Monoclinic Rb2Ca2FeO4 from first principles

The starting structure is that of Cs2Na2IrO4 (C2/m), with Ir replaced by Fe, Na replaced by Ca, and Cs replaced by Rb.

VASP relaxed the atoms and the lattice in PBE+U, with PBE PAW potentials (O, Ca_pv, Fe_pv, Rb_sv), a 520 eV cutoff, Gaussian smearing of 0.05 eV, U = 5.3 eV on Fe d and 4×4×3 k-points along the computed cell's own vectors. r2SCAN was run once at that geometry, with no U, from the same starting spins. The spins are collinear and spin–orbit coupling is left out, so no moment has an orbital part. An atom's moment is the part within a sphere round it, so the atoms' moments needn't add up to the cell's. In a test, such moments on V to Ni lay typically 0.2 to 0.4 μB from measured ordered moments. In a test, a search of spin orders like the one below ended with antiparallel spins for three in four known antiferromagnets, and with parallel ones for seven in eight ferromagnets.

Computing times, on virtual CPUs of a shared Intel Xeon server
Method | k-points | Work | Runs | Total CPU time
PBE+U (VASP) | 4×4×3 | 1 cell of 18 atoms, relaxed | 7 | 2.5 h
r2SCAN (VASP) | 4×4×3 | 1 cell of 18 atoms, fixed geometry | 1 | 73 min
A total includes any relaxation, mostly from another method's geometry, and further runs for band edges, spin states, other properties or references, whose cells and meshes can differ.

The PBE+U formation energy is against the pure elements, each relaxed by the same method but with no U on Fe. It includes the fitted corrections of Wang et al. (2021) that the Materials Project uses: −0.687 eV for each O and −2.256 eV for each Fe. In a test on known compounds, such values lay typically 0.05 eV per atom from measured enthalpies, and over 0.18 in one case of ten. It doesn't show whether the crystal is stable against other compounds.

The crystal is monoclinic, C2/m (No. 12), with a = 11.909 Å, b = 5.972 Å, c = 9.599 Å, β = 100.9°. These and the sites are of the conventional cell, and the computed one has 18 atoms.

Element | Site | Position | Spin moment in PBE+U (μB) | Spin moment in r2SCAN (μB)
O | 8j | 0.1234, 0.2579, 0.5406 | 0.05 | 0.09
O | 4i | 0.8659, 0, 0.1014 | 0.05 | 0.10
O | 4i | 0.1100, 0, 0.2115 | 0.05 | 0.09
Ca | 4i | 0.0427, 0, 0.6743 | 0.00 | 0.00
Ca | 4i | 0.2222, 0, 0.4274 | 0.02 | 0.03
Fe | 2a | 0, 0, 0 | 3.75 | 3.65
Fe | 2d | 0, 1/2, 1/2 | 3.72 | 3.61
Rb | 4i | 0.3139, 0, 0.1209 | 0.00 | −0.01
Rb | 4i | 0.6506, 0, 0.2174 | 0.00 | −0.01

Net spin moment of the 18-atom cell: PBE+U gives 8.00 μB, r2SCAN gives 8.00 μB
Formation energy: PBE+U gives −2.161 eV/atom
Volume: PBE+U gives 18.62 Å³ per atom

In PBE+U the state given has parallel spins, and a gap at the computed k-points. Its spins started with sizes of 5 μB on Fe. The crystal was first relaxed from a start with parallel spins, and one other pattern of signs was then tried at that geometry. The first state is the one given. The other had antiparallel spins that cancel, and lay within 1 meV per atom of Fe of it, above or below. So small a difference leaves the true order open. The relaxation kept the symmetry of the atoms and their starting spins. Any distortions of under 0.02 Å were then averaged out.